Orthorhombic Sr2Ag2SeTeF2 from first principles

Sr2Ag2SeTeF2 was modelled from Sr2Ag2SeTeF2 (P4mm) by rearranging the Se and Te atoms into a pattern of space group Cmm2.

How was it computed?
HSE06: hybrid DFT (our DFT code), gave the structure
r2SCAN: meta-GGA DFT (our DFT code), relaxed for itself
SevenNet-0: machine-learned potential, relaxed for itself

Computing times, on virtual CPUs of a shared AMD EPYC server
Method | k-points | One run
HSE06 (our DFT code) | 4×3×4 | 2.9 min on 8 CPUs
r2SCAN (our DFT code) | 4×3×4 | 3.2 min on 2 CPUs
r2SCAN+D3(BJ)-ATM+SOC (our DFT code) | 4×3×4 | 2 min on 8 CPUs
r2SCANh (our DFT code) | 2×2×2 | 51 s on 4 CPUs
SevenNet-0 | n/a | under 1 s on 1 CPU
One run is the wall time to compute the 24-atom cell from scratch, at fixed geometry with those k-points, plus any analysis of its bands, orbitals and charges, which differs between methods.

Spin-orbit coupling is left out of the properties listed below, though the crystal holds Te.

Where are the atoms?
Orthorhombic, Cmm2 (No. 35), with a = 6.046 Å, b = 18.063 Å, c = 9.520 Å
F 8f (0.251, 0.0832, 0.485), 4c (1/4, 1/4, 0.484)
Se 4e (0, 0.1653, 0.187), 2a (0, 0, 0.788)
Te 2b (0, 1/2, 0.180), 4e (0, 0.3312, 0.795)
Sr 4e (0, 0.3306, 0.342), 2a (0, 0, 0.345), 4e (0, 0.1639, 0.624), 2b (0, 1/2, 0.627)
Ag 8f (0.241, 0.0833, 0.984), 4c (1/4, 1/4, 0.005)

What is known of its stability?
At 0 K, PBEsol in our DFT code finds no imaginary vibration at the zone centre. In HSE06 another ordering, of space group P4mm, lies 2 meV/atom lower.

What does the calculation predict?
Property | Method and value
Band gap (eV) | HSE06 gives 2.02, r2SCAN gives 1.62
Formation energy (eV/atom) | HSE06 gives −2.135, r2SCAN gives −2.206, SevenNet-0 gives −1.985
Volume per atom (Å³) | HSE06 gives 21.66, r2SCAN gives 21.48, SevenNet-0 gives 22.01
Bulk modulus (GPa) | SevenNet-0 gives 47

In HSE06 the gap is direct in this ordered cell. Local-orbital rev-vdW-DF2 in the program CP2K disagrees on the band gap, giving 0.99 eV. PBEsol in our DFT code disagrees on the band gap, giving 1.11 eV.